Relaxed structures: Cu2GeSe3

In Cu2GeSe3, one Ge atom in 5 was replaced by Cd or Pt. All runs used one cell of 30 atoms, in which the atoms and the lattice relaxed.

Cd substituting for Ge in Cu2GeSe3 (Imm2), 1 in 5, relaxed in r2SCAN:
30
Lattice="-5.9018 -5.9134 -2.8021 -5.9018 5.9134 -2.8021 7.8735 0 -5.614" pbc="T T T"
Se -1.786 0 -9.75
Cu -1.891 -2.014 -8.427
Cu -1.891 2.014 -8.427
Se -3.9 -1.981 -7.135
Se 3.943 -1.989 -7.06
Se -3.9 1.981 -7.135
Se 3.943 1.989 -7.06
Se 0.053 -2.028 -7.034
Se 0.053 2.028 -7.034
Ge -3.91 0 -5.8
Ge -0.004 0 -5.768
Cu -3.976 -3.883 -5.674
Ge -7.884 0 -5.745
Ge 3.936 0 -5.711
Cu -3.976 3.883 -5.674
Cu -0.041 -3.922 -5.573
Cu -0.041 3.922 -5.573
Se -2.038 -3.914 -4.273
Se -5.915 -3.762 -4.344
Se -5.863 0 -4.265
Se -5.915 3.762 -4.344
Se -2.038 3.914 -4.273
Se -1.974 0 -4.207
Se 1.928 0 -4.21
Se 5.75 0 -4.137
Cu -5.883 -1.964 -2.822
Cu -1.978 -2.019 -2.827
Cu -5.883 1.964 -2.822
Cu -1.978 2.019 -2.827
Cd 0.008 0 -0.143

Cd substituting for Ge in Cu2GeSe3 (Imm2), 1 in 5, relaxed in PBEsol (doubtful: it relaxed to a cell whose proportions differ from the given one's by over 8%):
30
Lattice="-5.8783 -5.8746 -2.7736 -5.8783 5.8746 -2.7736 7.8425 0 -5.5578" pbc="T T T"
Se -1.807 0 -9.634
Cu -1.886 -1.995 -8.337
Cu -1.886 1.995 -8.337
Se -3.885 -1.991 -7.074
Se -3.885 1.991 -7.074
Se 0.051 -2.04 -6.981
Se 3.927 -2.002 -7.006
Se 0.051 2.04 -6.981
Se 3.927 2.002 -7.006
Ge -7.857 0 -5.685
Ge -3.894 0 -5.728
Ge -0.006 0 -5.707
Ge 3.924 0 -5.654
Cu -3.956 -3.864 -5.62
Cu -3.956 3.864 -5.62
Cu -0.035 -3.901 -5.515
Cu -0.035 3.901 -5.515
Se -5.89 -3.731 -4.309
Se -5.89 3.731 -4.309
Se -2.027 -3.866 -4.249
Se -5.849 0 -4.187
Se -2.027 3.866 -4.249
Se -1.964 0 -4.129
Se 1.925 0 -4.141
Se 5.755 0 -4.078
Cu -1.972 -2.001 -2.802
Cu -5.862 -1.944 -2.793
Cu -5.862 1.944 -2.793
Cu -1.972 2.001 -2.802
Cd 0.007 0 -0.146

Cd substituting for Ge in Cu2GeSe3 (Imm2), 1 in 5, relaxed in HSE06:
30
Lattice="-5.8583 -5.9502 -2.8444 -5.8583 5.9502 -2.8444 7.8193 0 -5.7067" pbc="T T T"
Se -1.751 0 -9.934
Cu -1.861 -2.02 -8.569
Cu -1.861 2.02 -8.569
Se -3.87 -1.964 -7.23
Se -3.87 1.964 -7.23
Se 0.063 -2.011 -7.112
Se 3.929 -1.969 -7.139
Se 0.063 2.011 -7.112
Se 3.929 1.969 -7.139
Ge -3.877 0 -5.922
Ge 0.002 0 -5.877
Cu -3.956 -3.895 -5.77
Ge -7.825 0 -5.834
Ge 3.908 0 -5.805
Cu -3.956 3.895 -5.77
Cu -0.063 -3.955 -5.66
Cu -0.063 3.955 -5.66
Se -5.867 -3.789 -4.38
Se -5.802 0 -4.4
Se -5.867 3.789 -4.38
Se -2.041 -3.968 -4.302
Se -1.956 0 -4.347
Se 1.911 0 -4.331
Se -2.041 3.968 -4.302
Se 5.687 0 -4.235
Cu -5.829 -1.985 -2.856
Cu -1.958 -2.048 -2.865
Cu -5.829 1.985 -2.856
Cu -1.958 2.048 -2.865
Cd 0.002 0 -0.155

Pt substituting for Ge in Cu2GeSe3 (Imm2), 1 in 5, relaxed in r2SCAN:
30
Lattice="-5.9759 -5.8356 -2.7618 -5.9759 5.8356 -2.7618 7.9712 0 -5.5309" pbc="T T T"
Pt -3.968 0 -11.031
Se -1.925 0 -9.7
Cu -1.95 -1.95 -8.3
Cu -1.95 1.95 -8.3
Se -3.981 -1.972 -7.021
Se 0.034 -1.996 -6.983
Se 3.995 -1.977 -6.988
Se -3.981 1.972 -7.021
Se 0.034 1.996 -6.983
Se 3.995 1.977 -6.988
Ge -3.955 0 -5.694
Ge 0.001 0 -5.691
Ge -7.976 0 -5.646
Ge 3.966 0 -5.649
Cu -0.036 -3.915 -5.538
Cu -4.052 -3.835 -5.528
Cu -4.052 3.835 -5.528
Cu -0.036 3.915 -5.538
Se -5.983 -3.892 -4.198
Se -2.024 -3.86 -4.225
Se -5.936 0 -4.178
Se -1.978 0 -4.158
Se 1.947 0 -4.156
Se 5.91 0 -4.198
Se -5.983 3.892 -4.198
Se -2.024 3.86 -4.225
Cu -5.953 -1.98 -2.816
Cu -5.953 1.98 -2.816
Cu -1.95 -1.995 -2.749
Cu -1.95 1.995 -2.749

Pt substituting for Ge in Cu2GeSe3 (Imm2), 1 in 5, relaxed in PBEsol (doubtful: it relaxed to a cell whose proportions differ from the given one's by over 8%):
30
Lattice="-5.9377 -5.8065 -2.7392 -5.9377 5.8065 -2.7392 7.9204 0 -5.486" pbc="T T T"
Se -1.957 0 -9.597
Cu -1.94 -1.94 -8.226
Cu -1.94 1.94 -8.226
Se -3.957 -1.981 -6.977
Se -3.957 1.981 -6.977
Se 0.033 -2.012 -6.937
Se 3.976 -1.991 -6.941
Se 0.033 2.012 -6.937
Se 3.976 1.991 -6.941
Ge -7.944 0 -5.59
Ge -3.932 0 -5.637
Ge 0.001 0 -5.639
Ge 3.958 0 -5.59
Cu -0.034 -3.899 -5.487
Cu -4.021 -3.82 -5.495
Cu -4.021 3.82 -5.495
Cu -0.034 3.899 -5.487
Se -5.945 -3.844 -4.173
Se -2.016 -3.825 -4.21
Se -5.945 3.844 -4.173
Se -2.016 3.825 -4.21
Se -5.91 0 -4.117
Se -1.962 0 -4.09
Se 1.941 0 -4.094
Se 5.924 0 -4.148
Cu -5.915 -1.956 -2.777
Cu -5.915 1.956 -2.777
Cu -1.945 -1.985 -2.739
Cu -1.945 1.985 -2.739
Pt 0.018 0 -0.026

Pt substituting for Ge in Cu2GeSe3 (Imm2), 1 in 5, relaxed in HSE06:
30
Lattice="-6.0142 -5.8511 -2.7709 -6.0142 5.8511 -2.7709 8.0231 0 -5.5507" pbc="T T T"
Pt -4.009 0 -10.938
Se -1.849 0 -9.817
Cu -1.976 -1.937 -8.34
Cu -1.976 1.937 -8.34
Se -4.009 -1.968 -7.017
Se 0.022 -1.97 -7.007
Se 3.999 -1.963 -7.009
Se -4.009 1.968 -7.017
Se 0.022 1.97 -7.007
Se 3.999 1.963 -7.009
Ge -7.948 0 -5.717
Ge -3.969 0 -5.744
Ge -0.013 0 -5.738
Ge 3.917 0 -5.725
Cu -0.023 -3.93 -5.579
Cu -0.023 3.93 -5.579
Cu -4.063 -3.85 -5.497
Cu -4.063 3.85 -5.497
Se 5.849 0 -4.281
Se -6.015 -3.979 -4.154
Se -1.998 -3.871 -4.213
Se -5.947 0 -4.238
Se -1.993 0 -4.231
Se 1.939 0 -4.219
Se -1.998 3.871 -4.213
Se -6.015 3.979 -4.154
Cu -6.006 -1.989 -2.834
Cu -6.006 1.989 -2.834
Cu -1.955 -1.983 -2.713
Cu -1.955 1.983 -2.713
